Relaxed structures from a DFT study of Zr on Ga's site in Ga2O3 (R-3c)

They can include metastable forms and reference structures, such as a clean host or a free molecule. Learned potentials proposed many of the starting structures, and made any amorphous part.

A periodic cell (Ga31O48Zr, charge +1), relaxed in r2SCAN:
80
Lattice="-4.9855 -8.6352 0 -9.971 0 0 -4.9855 -2.8784 -8.9624" pbc="T T T"
Ga -14.954 -8.636 -8.665
Ga -9.987 -8.577 -8.711
Ga -7.518 -4.364 -8.711
Ga -12.4 -4.332 -8.711
O -8.949 -9.967 -7.867
O -9.209 -7.051 -7.854
O -11.469 -5.769 -7.855
O -14.121 -4.535 -7.867
O -9.226 -4.451 -7.854
O -6.834 -2.768 -7.869
O -13.988 -10.07 -7.836
O -16.678 -8.752 -7.837
O -11.703 -8.782 -7.836
O -14.196 -7.081 -7.836
O -6.479 -5.747 -7.837
O -11.721 -2.739 -7.836
Zr -4.984 -2.881 -7.082
Ga -12.451 -7.193 -7.021
Ga -7.484 -7.188 -7.02
Ga -9.969 -2.891 -7.019
Ga -17.378 -10.033 -6.4
Ga -12.531 -10.036 -6.4
Ga -14.951 -5.839 -6.399
Ga -9.969 -5.759 -6.427
O -15.677 -10.208 -5.59
O -10.775 -10.194 -5.564
O -13.235 -8.48 -5.59
O -8.243 -8.509 -5.602
O -15.951 -7.225 -5.589
O -10.953 -7.198 -5.606
O -13.212 -5.88 -5.602
O -8.23 -5.891 -5.607
O -10.726 -4.189 -5.607
O -5.725 -4.24 -5.566
O -8.45 -2.888 -5.602
O -13.408 -2.842 -5.565
Ga -9.976 -8.623 -4.766
Ga -12.447 -4.319 -4.765
Ga -7.483 -4.332 -4.764
Ga -14.955 -8.638 -4.748
Ga -12.462 -7.188 -4.181
Ga -7.484 -7.2 -4.18
Ga -9.961 -2.886 -4.181
Ga -4.985 -2.879 -4.119
O -11.488 -8.628 -3.354
O -6.496 -8.637 -3.355
O -14.199 -7.325 -3.354
O -9.215 -7.323 -3.363
O -11.703 -5.625 -3.363
O -6.723 -5.637 -3.353
O -8.988 -4.323 -3.363
O -3.997 -4.321 -3.364
O -11.694 -3.006 -3.353
O -6.726 -3.013 -3.363
O -9.213 -1.31 -3.354
O -4.228 -1.304 -3.364
Ga -9.969 -5.758 -2.54
Ga -4.983 -5.762 -2.546
Ga -7.48 -1.437 -2.546
Ga -2.486 -1.439 -2.546
Ga -14.954 -8.637 -1.95
Ga -9.969 -8.631 -1.956
Ga -12.457 -4.324 -1.955
Ga -7.482 -4.321 -1.954
O -13.223 -8.756 -1.097
O -8.236 -8.772 -1.137
O -10.712 -7.069 -1.123
O -5.746 -7.082 -1.097
O -13.444 -5.753 -1.135
O -8.465 -5.748 -1.121
O -10.729 -4.463 -1.123
O -5.741 -4.443 -1.138
O -8.228 -2.753 -1.136
O -3.252 -2.759 -1.137
O -10.936 -1.44 -1.096
O -5.956 -1.443 -1.137
Ga -12.434 -7.172 -0.319
Ga -7.511 -7.187 -0.319
Ga -9.961 -2.916 -0.318
Ga -4.983 -2.881 -0.306

A periodic cell (Ga31O48Zr, charge -1), relaxed in r2SCAN:
80
Lattice="-4.9855 -8.6352 0 -9.971 0 0 -4.9855 -2.8784 -8.9624" pbc="T T T"
Ga -14.957 -8.635 -8.684
Ga -9.992 -8.554 -8.734
Ga -7.538 -4.378 -8.735
Ga -12.384 -4.338 -8.734
O -14.016 -10.055 -7.852
O -16.656 -8.737 -7.853
O -14.197 -7.11 -7.851
O -9.199 -7.036 -7.874
O -11.468 -5.785 -7.874
O -9.247 -4.445 -7.874
O -8.895 -9.868 -7.821
O -11.707 -8.775 -7.847
O -6.488 -5.752 -7.847
O -14.072 -4.631 -7.823
O -6.946 -2.768 -7.825
O -11.717 -2.741 -7.847
Zr -4.988 -2.878 -7.209
Ga -12.459 -7.204 -7.019
Ga -7.474 -7.189 -7.02
Ga -9.979 -2.878 -7.02
Ga -9.971 -5.756 -6.465
Ga -17.381 -10.016 -6.39
Ga -12.548 -10.045 -6.389
Ga -14.939 -5.844 -6.389
O -15.683 -10.196 -5.602
O -10.775 -10.185 -5.608
O -13.244 -8.486 -5.602
O -8.258 -8.479 -5.627
O -15.944 -7.227 -5.601
O -10.942 -7.19 -5.632
O -13.183 -5.881 -5.627
O -8.243 -5.883 -5.632
O -10.729 -4.199 -5.632
O -5.736 -4.242 -5.609
O -8.47 -2.915 -5.628
O -13.401 -2.848 -5.611
Ga -9.982 -8.629 -4.795
Ga -12.453 -4.311 -4.796
Ga -7.477 -4.332 -4.795
Ga -14.957 -8.636 -4.564
Ga -12.459 -7.183 -4.205
Ga -7.491 -7.2 -4.204
Ga -9.961 -2.889 -4.205
Ga -4.984 -2.878 -4.198
O -11.462 -8.629 -3.399
O -6.564 -8.62 -3.428
O -14.152 -7.272 -3.43
O -9.226 -7.315 -3.379
O -11.694 -5.62 -3.38
O -6.739 -5.612 -3.398
O -8.992 -4.333 -3.38
O -4.013 -4.327 -3.398
O -11.711 -3.029 -3.398
O -6.725 -2.995 -3.398
O -9.194 -1.376 -3.43
O -4.215 -1.312 -3.397
Ga -4.988 -5.821 -2.602
Ga -7.533 -1.406 -2.602
Ga -2.433 -1.41 -2.601
Ga -9.971 -5.757 -2.549
Ga -9.968 -8.651 -1.989
Ga -12.477 -4.312 -1.989
Ga -7.466 -4.308 -1.991
O -8.236 -8.768 -1.153
O -13.048 -8.747 -1.177
O -5.844 -6.929 -1.174
O -13.444 -5.754 -1.153
O -5.741 -4.414 -1.16
O -8.233 -2.753 -1.154
O -3.28 -2.768 -1.161
O -11.019 -1.597 -1.173
O -5.935 -1.458 -1.159
O -10.696 -7.072 -1.139
O -8.472 -5.727 -1.139
O -10.746 -4.474 -1.139
Ga -14.955 -8.635 -0.877
Ga -7.552 -7.177 -0.304
Ga -12.412 -7.143 -0.303
Ga -9.949 -2.952 -0.303
Ga -4.985 -2.879 -0.331

A periodic cell (Ga75O114Zr, charge +1), relaxed in r2SCAN:
190
Lattice="7.4783 10.0743 4.4812 12.4638 -1.4392 -4.4812 -4.9855 11.5135 -4.4812" pbc="T T T"
O 8.307 8.427 -7.866
O 5.638 10.182 -7.866
O 8.491 11.615 -7.866
Zr 7.479 10.074 -7.077
Ga 7.478 7.114 -6.399
Ga 4.916 11.555 -6.4
Ga 10.042 11.553 -6.4
O 9.213 4.452 -5.6
O 6.485 5.725 -5.589
O 11.479 5.767 -5.604
O 4.233 7.062 -5.602
O 9.216 7.075 -5.6
O 6.735 8.719 -5.562
O 1.748 8.764 -5.604
O 11.711 8.769 -5.602
O 4.012 10.07 -5.6
O 9.024 10.108 -5.562
O 1.742 11.384 -5.599
O 6.677 11.396 -5.562
O 11.742 11.389 -5.589
O 4.209 13.109 -5.589
O 9.208 13.079 -5.6
O 6.493 14.392 -5.601
O 11.481 14.388 -5.599
O 9.209 15.693 -5.604
Ga 7.481 4.301 -4.763
Ga 12.463 4.341 -4.781
Ga 0.022 8.625 -4.781
Ga 4.974 8.622 -4.751
Ga 9.99 8.632 -4.751
Ga 2.478 12.96 -4.763
Ga 7.473 12.97 -4.752
Ga 12.478 12.963 -4.763
Ga 9.952 17.258 -4.781
Ga 12.442 1.5 -4.228
Ga 4.98 5.747 -4.177
Ga 9.968 5.755 -4.183
Ga -2.428 10.063 -4.229
Ga 2.493 10.078 -4.183
Ga 12.476 10.075 -4.177
Ga 4.98 14.403 -4.177
Ga 9.975 14.391 -4.183
Ga 12.422 18.661 -4.228
Ga 7.479 10.075 -4.1
O 8.442 0.011 -3.355
O 8.233 3.006 -3.357
O 13.218 3.026 -3.367
O 5.966 4.314 -3.354
O 10.951 4.318 -3.364
O 3.246 5.629 -3.359
O 8.233 5.626 -3.36
O 13.217 5.632 -3.362
O 0.762 7.327 -3.363
O 5.736 7.318 -3.35
O 10.726 7.324 -3.357
O -1.495 8.629 -3.367
O 3.473 8.638 -3.357
O 13.446 8.632 -3.359
O 0.757 9.947 -3.364
O 10.737 9.944 -3.35
O 3.249 11.646 -3.36
O 13.224 11.645 -3.353
O 0.98 12.957 -3.357
O 5.962 12.962 -3.35
O 10.954 12.952 -3.36
O -1.718 14.272 -3.355
O 3.246 14.265 -3.353
O 8.237 14.262 -3.357
O 13.224 14.262 -3.356
O 15.712 15.941 -3.355
O 5.745 15.964 -3.359
O 10.729 15.96 -3.364
O 8.458 17.266 -3.363
O 10.714 18.57 -3.366
O 10.724 1.296 -3.349
O 8.464 8.63 -3.35
O 5.735 9.944 -3.35
O -1.747 11.653 -3.35
O 8.237 11.65 -3.35
O 13.459 17.275 -3.35
Ga 4.982 2.883 -2.531
Ga 9.969 2.889 -2.532
Ga 14.953 2.887 -2.54
Ga -2.482 7.196 -2.54
Ga 2.492 7.198 -2.531
Ga 7.476 7.187 -2.525
Ga 12.464 7.195 -2.531
Ga 0.011 11.511 -2.532
Ga 4.979 11.522 -2.525
Ga 9.982 11.517 -2.525
Ga 14.955 11.508 -2.531
Ga 2.499 15.833 -2.531
Ga 7.48 15.832 -2.531
Ga 12.457 15.824 -2.532
Ga 9.966 20.141 -2.54
Ga 4.995 0.002 -1.952
Ga 2.492 4.325 -1.953
Ga 14.951 8.631 -1.953
Ga 17.444 12.96 -1.952
Ga -0.003 17.261 -1.952
Ga 4.993 17.267 -1.953
Ga 7.478 4.318 -1.94
Ga 12.457 4.32 -1.948
Ga 0.006 8.64 -1.948
Ga 4.983 8.631 -1.932
Ga 9.977 8.635 -1.932
Ga 2.494 12.954 -1.94
Ga 7.476 12.957 -1.932
Ga 12.465 12.952 -1.94
Ga 9.973 17.263 -1.948
O 4.24 1.569 -1.119
O 1.508 2.888 -1.135
O 6.495 2.883 -1.115
O -0.758 4.202 -1.128
O 4.225 4.189 -1.118
O 9.215 4.195 -1.119
O 1.735 5.89 -1.122
O 6.72 5.886 -1.116
O 11.706 5.886 -1.121
O 16.683 5.877 -1.128
O 4.002 7.195 -1.116
O 8.989 7.198 -1.117
O 13.974 7.192 -1.122
O 1.738 8.508 -1.121
O 6.723 8.506 -1.118
O 11.711 8.504 -1.117
O 16.687 8.497 -1.135
O 4.232 10.205 -1.117
O 9.216 10.204 -1.118
O 14.203 10.199 -1.119
O 1.518 11.511 -1.119
O 6.498 11.514 -1.118
O 11.485 11.513 -1.116
O 16.464 11.523 -1.119
O 4.23 12.825 -1.116
O 9.214 12.821 -1.117
O 14.199 12.818 -1.115
O 1.743 14.522 -1.115
O 6.723 14.525 -1.117
O 11.703 14.518 -1.119
O 4.009 15.835 -1.118
O 8.992 15.83 -1.121
O 1.732 17.131 -1.119
O 6.727 17.141 -1.122
O 4.241 18.838 -1.135
O 6.511 20.145 -1.128
Ga 2.514 1.466 -0.315
Ga 4.982 5.756 -0.297
Ga 9.972 5.761 -0.295
Ga 2.496 10.073 -0.295
Ga 7.479 10.075 -0.299
Ga 12.467 10.072 -0.297
Ga 17.417 10.079 -0.315
Ga 4.987 14.396 -0.297
Ga 9.969 14.39 -0.295
Ga 2.506 18.678 -0.315
Ga 4.998 2.893 0.297
Ga 2.488 7.195 0.294
Ga 7.478 7.192 0.295
Ga 12.468 7.193 0.294
Ga 4.982 11.517 0.295
Ga 9.975 11.516 0.295
Ga 14.939 11.517 0.297
Ga 2.499 15.815 0.297
Ga 7.48 15.836 0.294
O 5.748 4.455 1.123
O 3.474 5.759 1.12
O 8.461 5.758 1.122
O 5.743 7.068 1.124
O 10.732 7.066 1.114
O 3.247 8.762 1.114
O 8.234 8.766 1.12
O 13.219 8.764 1.12
O 5.968 10.076 1.12
O 10.95 10.075 1.123
O 3.249 11.383 1.122
O 8.235 11.383 1.12
O 13.211 11.386 1.123
O 5.743 13.081 1.124
O 10.726 13.084 1.122
O 3.477 14.384 1.123
O 8.458 14.396 1.114
O 5.744 15.701 1.12
Ga 4.983 8.637 1.927
Ga 9.972 8.633 1.927
Ga 7.481 12.955 1.927
Ga 7.479 10.075 2.516
O 6.511 8.634 3.38
O 9.21 9.957 3.38
O 6.715 11.633 3.38

A periodic cell (Ga31O48Zr, charge +1), relaxed in HSE06:
80
Lattice="-4.9855 -8.6352 0 -9.971 0 0 -4.9855 -2.8784 -8.9624" pbc="T T T"
Ga -14.954 -8.636 -8.662
Ga -9.988 -8.581 -8.708
Ga -7.514 -4.362 -8.708
Ga -12.403 -4.329 -8.709
O -8.96 -9.983 -7.869
O -9.211 -7.053 -7.851
O -11.471 -5.766 -7.853
O -14.129 -4.519 -7.868
O -9.223 -4.45 -7.852
O -6.815 -2.769 -7.869
O -13.988 -10.071 -7.835
O -16.679 -8.753 -7.835
O -11.705 -8.779 -7.835
O -14.195 -7.081 -7.834
O -6.48 -5.75 -7.837
O -11.719 -2.739 -7.836
Zr -4.983 -2.882 -7.072
Ga -12.449 -7.193 -7.023
Ga -7.486 -7.188 -7.023
Ga -9.971 -2.892 -7.023
Ga -17.377 -10.033 -6.402
Ga -12.533 -10.036 -6.401
Ga -14.953 -5.842 -6.4
Ga -9.969 -5.758 -6.425
O -15.68 -10.206 -5.589
O -10.771 -10.196 -5.573
O -13.235 -8.483 -5.589
O -8.241 -8.512 -5.602
O -15.95 -7.224 -5.588
O -10.951 -7.197 -5.606
O -13.215 -5.882 -5.602
O -8.23 -5.891 -5.607
O -10.726 -4.189 -5.607
O -5.727 -4.235 -5.575
O -8.451 -2.886 -5.602
O -13.411 -2.846 -5.574
Ga -9.975 -8.624 -4.769
Ga -12.447 -4.32 -4.768
Ga -7.484 -4.331 -4.768
Ga -14.954 -8.637 -4.75
Ga -12.46 -7.19 -4.18
Ga -7.483 -7.2 -4.18
Ga -9.963 -2.884 -4.18
Ga -4.983 -2.879 -4.113
O -11.487 -8.63 -3.354
O -6.496 -8.637 -3.356
O -14.197 -7.324 -3.355
O -9.215 -7.323 -3.364
O -11.703 -5.624 -3.363
O -6.723 -5.635 -3.354
O -8.988 -4.322 -3.365
O -3.998 -4.319 -3.364
O -11.696 -3.005 -3.353
O -6.722 -3.012 -3.363
O -9.212 -1.309 -3.355
O -4.229 -1.305 -3.363
Ga -9.969 -5.758 -2.54
Ga -4.982 -5.763 -2.549
Ga -7.481 -1.439 -2.549
Ga -2.486 -1.437 -2.549
Ga -9.971 -8.631 -1.951
Ga -12.455 -4.321 -1.951
Ga -7.481 -4.324 -1.951
Ga -14.954 -8.636 -1.947
O -13.223 -8.757 -1.101
O -8.239 -8.773 -1.137
O -10.719 -7.068 -1.121
O -5.746 -7.081 -1.1
O -13.444 -5.75 -1.136
O -8.462 -5.754 -1.12
O -10.726 -4.458 -1.121
O -5.739 -4.445 -1.134
O -8.226 -2.755 -1.138
O -3.252 -2.756 -1.133
O -10.937 -1.44 -1.099
O -5.959 -1.444 -1.133
Ga -12.444 -7.174 -0.317
Ga -7.505 -7.195 -0.317
Ga -9.958 -2.908 -0.317
Ga -4.983 -2.881 -0.3

A periodic cell (Ga31O48Zr, net moment 1 μB), relaxed in HSE06:
80
Lattice="-4.9855 -8.6352 0 -9.971 0 0 -4.9855 -2.8784 -8.9624" pbc="T T T"
Ga -14.954 -8.636 -8.665
Ga -9.989 -8.579 -8.708
Ga -7.517 -4.365 -8.708
Ga -12.401 -4.331 -8.709
O -8.96 -9.982 -7.866
O -9.21 -7.054 -7.852
O -11.472 -5.768 -7.855
O -14.127 -4.519 -7.863
O -9.224 -4.45 -7.852
O -6.817 -2.772 -7.864
O -13.988 -10.072 -7.839
O -16.679 -8.753 -7.839
O -11.703 -8.781 -7.835
O -14.196 -7.081 -7.837
O -6.48 -5.75 -7.839
O -11.722 -2.74 -7.836
Zr -4.984 -2.882 -7.068
Ga -12.451 -7.193 -7.022
Ga -7.484 -7.19 -7.022
Ga -9.97 -2.89 -7.021
Ga -17.377 -10.033 -6.399
Ga -12.533 -10.036 -6.399
Ga -14.952 -5.841 -6.399
Ga -9.969 -5.758 -6.425
O -15.678 -10.206 -5.59
O -10.771 -10.194 -5.571
O -13.236 -8.482 -5.591
O -8.242 -8.511 -5.604
O -15.949 -7.225 -5.588
O -10.95 -7.197 -5.606
O -13.214 -5.881 -5.603
O -8.229 -5.889 -5.608
O -10.727 -4.19 -5.608
O -5.727 -4.237 -5.573
O -8.45 -2.886 -5.602
O -13.41 -2.846 -5.574
Ga -9.973 -8.623 -4.768
Ga -12.448 -4.321 -4.768
Ga -7.485 -4.33 -4.767
Ga -14.954 -8.637 -4.75
Ga -12.46 -7.189 -4.181
Ga -7.484 -7.2 -4.181
Ga -9.963 -2.885 -4.181
Ga -4.984 -2.879 -4.119
O -11.488 -8.63 -3.357
O -6.497 -8.637 -3.356
O -14.196 -7.323 -3.354
O -9.214 -7.322 -3.362
O -11.704 -5.626 -3.361
O -6.723 -5.636 -3.355
O -8.989 -4.322 -3.363
O -3.999 -4.321 -3.365
O -11.696 -3.005 -3.355
O -6.724 -3.012 -3.363
O -9.212 -1.311 -3.354
O -4.228 -1.305 -3.364
Ga -9.969 -5.758 -2.541
Ga -4.984 -5.762 -2.548
Ga -7.48 -1.438 -2.548
Ga -2.486 -1.438 -2.548
Ga -9.968 -8.632 -1.953
Ga -12.457 -4.322 -1.953
Ga -7.481 -4.321 -1.952
Ga -14.954 -8.636 -1.95
O -13.223 -8.756 -1.097
O -8.236 -8.772 -1.133
O -10.715 -7.07 -1.123
O -5.746 -7.082 -1.097
O -13.444 -5.752 -1.131
O -8.461 -5.749 -1.12
O -10.729 -4.46 -1.123
O -5.741 -4.443 -1.136
O -8.228 -2.753 -1.134
O -3.253 -2.759 -1.136
O -10.934 -1.44 -1.095
O -5.955 -1.443 -1.135
Ga -12.438 -7.174 -0.319
Ga -7.507 -7.19 -0.319
Ga -9.96 -2.913 -0.319
Ga -4.983 -2.88 -0.305

A periodic cell (Ga31O48Zr, charge -1), relaxed in HSE06:
80
Lattice="-4.9855 -8.6352 0 -9.971 0 0 -4.9855 -2.8784 -8.9624" pbc="T T T"
Ga -14.957 -8.635 -8.677
Ga -9.993 -8.558 -8.731
Ga -7.535 -4.376 -8.731
Ga -12.385 -4.337 -8.732
O -14.015 -10.057 -7.853
O -16.657 -8.735 -7.853
O -14.196 -7.109 -7.853
O -9.201 -7.038 -7.874
O -11.467 -5.783 -7.876
O -9.244 -4.445 -7.874
O -8.897 -9.88 -7.821
O -11.705 -8.772 -7.847
O -6.49 -5.752 -7.848
O -14.077 -4.624 -7.821
O -6.934 -2.763 -7.823
O -11.716 -2.742 -7.848
Zr -4.987 -2.88 -7.185
Ga -12.457 -7.204 -7.025
Ga -7.474 -7.186 -7.025
Ga -9.982 -2.879 -7.025
Ga -9.971 -5.757 -6.461
Ga -17.383 -10.014 -6.388
Ga -12.549 -10.046 -6.387
Ga -14.938 -5.846 -6.387
O -15.686 -10.201 -5.609
O -10.773 -10.183 -5.609
O -13.238 -8.487 -5.608
O -8.263 -8.48 -5.631
O -15.947 -7.221 -5.607
O -10.941 -7.191 -5.632
O -13.182 -5.879 -5.631
O -8.244 -5.881 -5.632
O -10.73 -4.202 -5.632
O -5.738 -4.243 -5.612
O -8.469 -2.916 -5.632
O -13.4 -2.849 -5.612
Ga -9.984 -8.63 -4.797
Ga -12.452 -4.309 -4.797
Ga -7.476 -4.332 -4.797
Ga -14.956 -8.635 -4.564
Ga -12.457 -7.18 -4.206
Ga -7.495 -7.198 -4.206
Ga -9.961 -2.892 -4.207
Ga -4.985 -2.878 -4.191
O -11.465 -8.63 -3.397
O -6.574 -8.621 -3.448
O -14.149 -7.263 -3.449
O -9.227 -7.314 -3.38
O -11.693 -5.618 -3.381
O -6.736 -5.613 -3.395
O -8.991 -4.334 -3.381
O -4.014 -4.325 -3.396
O -11.71 -3.024 -3.395
O -6.722 -2.995 -3.394
O -9.188 -1.382 -3.449
O -4.218 -1.313 -3.395
Ga -9.97 -5.757 -2.552
Ga -4.984 -5.829 -2.606
Ga -7.541 -1.405 -2.607
Ga -2.43 -1.401 -2.606
Ga -9.97 -8.651 -1.984
Ga -12.477 -4.313 -1.984
Ga -7.466 -4.309 -1.984
O -13.059 -8.751 -1.174
O -8.236 -8.764 -1.154
O -5.835 -6.939 -1.172
O -13.441 -5.758 -1.154
O -5.74 -4.416 -1.158
O -8.238 -2.754 -1.155
O -3.279 -2.769 -1.156
O -11.018 -1.585 -1.171
O -5.936 -1.458 -1.156
O -10.7 -7.072 -1.139
O -8.469 -5.731 -1.137
O -10.743 -4.472 -1.139
Ga -14.955 -8.637 -0.837
Ga -7.547 -7.177 -0.301
Ga -12.412 -7.147 -0.301
Ga -9.955 -2.948 -0.301
Ga -4.985 -2.88 -0.338

A periodic cell (Ga31O48Zr, charge +1), relaxed in DD-RSH-CAM:
80
Lattice="-4.9855 -8.6352 0 -9.971 0 0 -4.9855 -2.8784 -8.9624" pbc="T T T"
Ga -14.954 -8.636 -8.666
Ga -9.987 -8.581 -8.712
Ga -7.515 -4.362 -8.712
Ga -12.404 -4.33 -8.713
O -8.959 -9.986 -7.871
O -9.211 -7.053 -7.851
O -11.47 -5.766 -7.853
O -14.131 -4.518 -7.871
O -9.223 -4.45 -7.851
O -6.813 -2.767 -7.872
O -13.987 -10.071 -7.835
O -16.679 -8.753 -7.835
O -11.705 -8.778 -7.836
O -14.195 -7.08 -7.835
O -6.481 -5.751 -7.837
O -11.718 -2.739 -7.836
Zr -4.983 -2.882 -7.066
Ga -12.448 -7.192 -7.019
Ga -7.486 -7.188 -7.019
Ga -9.971 -2.892 -7.019
Ga -17.375 -10.032 -6.407
Ga -12.536 -10.035 -6.406
Ga -14.952 -5.844 -6.405
Ga -9.969 -5.758 -6.429
O -15.681 -10.206 -5.589
O -10.77 -10.195 -5.575
O -13.235 -8.484 -5.589
O -8.239 -8.511 -5.601
O -15.949 -7.224 -5.588
O -10.952 -7.197 -5.605
O -13.216 -5.884 -5.601
O -8.23 -5.892 -5.606
O -10.725 -4.19 -5.606
O -5.728 -4.235 -5.576
O -8.453 -2.884 -5.601
O -13.411 -2.847 -5.575
Ga -9.974 -8.622 -4.765
Ga -12.447 -4.322 -4.764
Ga -7.486 -4.331 -4.764
Ga -14.954 -8.637 -4.746
Ga -12.461 -7.191 -4.184
Ga -7.482 -7.199 -4.184
Ga -9.964 -2.883 -4.184
Ga -4.983 -2.879 -4.114
O -11.486 -8.632 -3.355
O -6.495 -8.637 -3.356
O -14.198 -7.324 -3.355
O -9.215 -7.324 -3.364
O -11.704 -5.624 -3.363
O -6.722 -5.634 -3.355
O -8.987 -4.322 -3.364
O -3.997 -4.318 -3.363
O -11.697 -3.005 -3.354
O -6.721 -3.013 -3.362
O -9.212 -1.308 -3.356
O -4.23 -1.305 -3.362
Ga -9.969 -5.758 -2.537
Ga -4.981 -5.762 -2.545
Ga -7.481 -1.44 -2.545
Ga -2.487 -1.436 -2.545
Ga -14.954 -8.637 -1.952
Ga -9.971 -8.631 -1.954
Ga -12.455 -4.32 -1.954
Ga -7.48 -4.324 -1.954
O -13.223 -8.759 -1.101
O -8.24 -8.774 -1.137
O -10.719 -7.068 -1.122
O -5.745 -7.081 -1.101
O -8.462 -5.755 -1.121
O -13.443 -5.749 -1.136
O -10.725 -4.458 -1.122
O -5.738 -4.446 -1.132
O -8.225 -2.757 -1.138
O -3.252 -2.754 -1.131
O -10.938 -1.44 -1.1
O -5.96 -1.444 -1.131
Ga -12.444 -7.175 -0.314
Ga -7.505 -7.195 -0.314
Ga -9.958 -2.907 -0.314
Ga -4.983 -2.881 -0.295

A periodic cell (Ga31O48Zr, charge -1), relaxed in DD-RSH-CAM:
80
Lattice="-4.9855 -8.6352 0 -9.971 0 0 -4.9855 -2.8784 -8.9624" pbc="T T T"
Ga -14.957 -8.635 -8.685
Ga -9.989 -8.553 -8.735
Ga -7.541 -4.376 -8.736
Ga -12.384 -4.342 -8.736
O -14.019 -10.055 -7.855
O -16.655 -8.734 -7.854
O -14.196 -7.113 -7.853
O -9.199 -7.039 -7.872
O -11.469 -5.783 -7.874
O -6.493 -5.752 -7.851
O -9.244 -4.443 -7.872
O -11.713 -2.745 -7.851
O -8.891 -9.877 -7.824
O -11.704 -8.767 -7.849
O -14.078 -4.63 -7.823
O -6.94 -2.76 -7.827
Zr -4.987 -2.879 -7.172
Ga -12.457 -7.205 -7.018
Ga -7.473 -7.185 -7.019
Ga -9.983 -2.878 -7.018
Ga -9.971 -5.757 -6.468
Ga -17.383 -10.012 -6.395
Ga -12.551 -10.048 -6.394
Ga -14.935 -5.847 -6.393
O -15.688 -10.203 -5.613
O -10.778 -10.178 -5.603
O -13.235 -8.488 -5.612
O -8.265 -8.479 -5.634
O -15.948 -7.219 -5.612
O -10.939 -7.189 -5.629
O -13.179 -5.876 -5.634
O -8.246 -5.88 -5.63
O -10.729 -4.204 -5.63
O -5.741 -4.249 -5.606
O -8.468 -2.919 -5.634
O -13.393 -2.848 -5.605
Ga -9.985 -8.628 -4.788
Ga -12.45 -4.309 -4.788
Ga -7.477 -4.335 -4.788
Ga -14.955 -8.635 -4.565
Ga -12.457 -7.178 -4.218
Ga -7.497 -7.2 -4.217
Ga -9.959 -2.892 -4.218
Ga -4.985 -2.877 -4.192
O -6.579 -8.629 -3.464
O -14.154 -7.254 -3.465
O -9.178 -1.383 -3.464
O -11.47 -8.626 -3.393
O -9.227 -7.312 -3.38
O -11.693 -5.62 -3.381
O -6.736 -5.619 -3.391
O -8.993 -4.334 -3.382
O -4.013 -4.323 -3.394
O -11.705 -3.021 -3.391
O -6.721 -2.996 -3.393
O -4.219 -1.314 -3.392
Ga -4.984 -5.827 -2.599
Ga -7.541 -1.405 -2.6
Ga -2.431 -1.402 -2.599
Ga -9.971 -5.756 -2.546
Ga -9.97 -8.651 -1.99
Ga -12.477 -4.313 -1.99
Ga -7.466 -4.31 -1.991
O -13.062 -8.755 -1.165
O -8.237 -8.762 -1.157
O -5.83 -6.94 -1.162
O -13.438 -5.758 -1.157
O -5.743 -4.413 -1.153
O -8.239 -2.757 -1.158
O -3.279 -2.773 -1.152
O -11.019 -1.581 -1.161
O -5.933 -1.458 -1.151
O -10.702 -7.073 -1.141
O -8.468 -5.733 -1.139
O -10.743 -4.469 -1.14
Ga -14.955 -8.637 -0.842
Ga -7.549 -7.174 -0.294
Ga -12.408 -7.147 -0.294
Ga -9.955 -2.952 -0.294
Ga -4.985 -2.88 -0.33

A periodic cell (Ga31O48Zr, net moment 1 μB), relaxed in DD-RSH-CAM:
80
Lattice="-4.9855 -8.6352 0 -9.971 0 0 -4.9855 -2.8784 -8.9624" pbc="T T T"
Ga -14.954 -8.636 -8.667
Ga -9.988 -8.583 -8.713
Ga -7.513 -4.362 -8.713
Ga -12.404 -4.329 -8.714
O -8.963 -9.988 -7.873
O -9.213 -7.055 -7.853
O -11.472 -5.765 -7.856
O -14.13 -4.514 -7.869
O -9.221 -4.451 -7.852
O -6.811 -2.77 -7.869
O -13.988 -10.071 -7.838
O -16.679 -8.753 -7.837
O -11.706 -8.776 -7.836
O -14.197 -7.08 -7.836
O -6.483 -5.754 -7.841
O -11.716 -2.739 -7.837
Zr -4.983 -2.881 -7.066
Ga -12.449 -7.191 -7.02
Ga -7.487 -7.189 -7.02
Ga -9.969 -2.892 -7.019
Ga -17.372 -10.03 -6.407
Ga -12.538 -10.034 -6.406
Ga -14.952 -5.847 -6.406
Ga -9.969 -5.758 -6.43
O -15.68 -10.206 -5.59
O -10.769 -10.195 -5.574
O -13.235 -8.484 -5.59
O -8.238 -8.511 -5.602
O -15.947 -7.224 -5.587
O -10.951 -7.195 -5.604
O -13.215 -5.885 -5.601
O -8.23 -5.892 -5.607
O -10.725 -4.19 -5.607
O -5.728 -4.236 -5.577
O -8.451 -2.883 -5.598
O -13.411 -2.847 -5.576
Ga -9.973 -8.621 -4.765
Ga -12.447 -4.323 -4.766
Ga -7.487 -4.331 -4.764
Ga -14.954 -8.637 -4.746
Ga -12.461 -7.191 -4.183
Ga -7.482 -7.199 -4.183
Ga -9.965 -2.883 -4.183
Ga -4.984 -2.878 -4.107
O -11.486 -8.633 -3.358
O -6.495 -8.638 -3.358
O -14.198 -7.324 -3.354
O -9.214 -7.324 -3.362
O -11.705 -5.624 -3.361
O -6.722 -5.633 -3.356
O -8.988 -4.322 -3.364
O -3.996 -4.32 -3.363
O -11.699 -3.005 -3.356
O -6.724 -3.014 -3.359
O -9.213 -1.307 -3.354
O -4.231 -1.303 -3.361
Ga -9.969 -5.758 -2.537
Ga -4.982 -5.763 -2.546
Ga -7.481 -1.439 -2.546
Ga -2.487 -1.436 -2.546
Ga -9.972 -8.631 -1.952
Ga -12.455 -4.32 -1.952
Ga -7.48 -4.325 -1.952
Ga -14.954 -8.637 -1.949
O -13.22 -8.757 -1.103
O -8.239 -8.774 -1.135
O -10.721 -7.067 -1.122
O -5.748 -7.079 -1.103
O -8.461 -5.755 -1.119
O -13.442 -5.748 -1.132
O -10.723 -4.457 -1.123
O -5.737 -4.447 -1.131
O -8.225 -2.757 -1.136
O -3.251 -2.754 -1.131
O -10.936 -1.442 -1.1
O -5.96 -1.444 -1.128
Ga -12.444 -7.175 -0.314
Ga -7.504 -7.195 -0.314
Ga -9.957 -2.907 -0.314
Ga -4.983 -2.881 -0.297
